Monoclinic La8P4Se3 from first principles

La8P4Se3 was derived from La8P4S3 (C2/m) by replacing S by Se.

The DFT code relaxed the cell in r2SCAN, with the DFT code's soft PAW datasets, plane waves to 500 eV, Gaussian smearing of 0.1 eV. A copy was also relaxed with the hybrid HSE06 and PBEsol.

Computing times, on virtual CPUs of a shared AMD EPYC server
Method | k-points | One run
r2SCAN | 5×5×5 | 96 s on 2 CPUs
PBEsol | 5×5×5 | 2.1 min on 1 CPU
r2SCAN+D4 | 5×5×5 | 71 s on 2 CPUs
HSE06 | 5×5×5 | 68 s on 12 CPUs
HSEsol | 5×5×5 | 1.7 min on 12 CPUs
One run is the wall time to compute the 15-atom cell from scratch, at fixed geometry with those k-points, plus any analysis of its bands, orbitals and charges, which differs between methods.

The formation energy's elemental references include orthorhombic P. HSE06 tends to make a metal's bands too wide and its moments too large, so a GGA is often nearer to measurement. The density of states is a broadened average over interpolated bands, and can be 20% or more from the value at the Fermi level itself.

The crystal is monoclinic (C2/m). Its primitive cell in POSCAR format:
La8P4Se3
1.0
6.0502 -6.0644 -0.0097
6.0502 6.0644 -0.0097
-6.059 0 6.0803
P Se La
4 3 8
Direct
0 0 0
0.5 0.5 0.5
0 0.5 0
0.5 0 0
0 0 0.5
0 0.5 0.5
0.5 0 0.5
0.7558 0.2442 0
0.2442 0.7558 0
0.7445 0.2555 0.5
0.2555 0.7445 0.5
0.248 0.248 0.4848
0.752 0.752 0.5152
0.2515 0.2515 0.0092
0.7485 0.7485 0.9908

Property | r2SCAN | HSE06 | PBEsol
Formation energy (eV/atom) | −1.909 | −1.890 | −1.671
Volume per atom (Å³) | 29.70 | 29.34 | 28.42
Bulk modulus (GPa) | 67 | n/a | 69
Density of states within 0.4 eV of E_F (states/eV per atom) | 0.55 | 0.43 | 0.59
Shear modulus (GPa) | 38 | n/a | 38
Debye temperature from elasticity (K) | 282 | n/a | 278

It has no band gap in r2SCAN, and the states at the Fermi level are mainly La d. It has none in HSE06 or HSEsol either.

At 0 K, the machine-learned potential PET-OMat-S finds no imaginary vibration at the zone centre.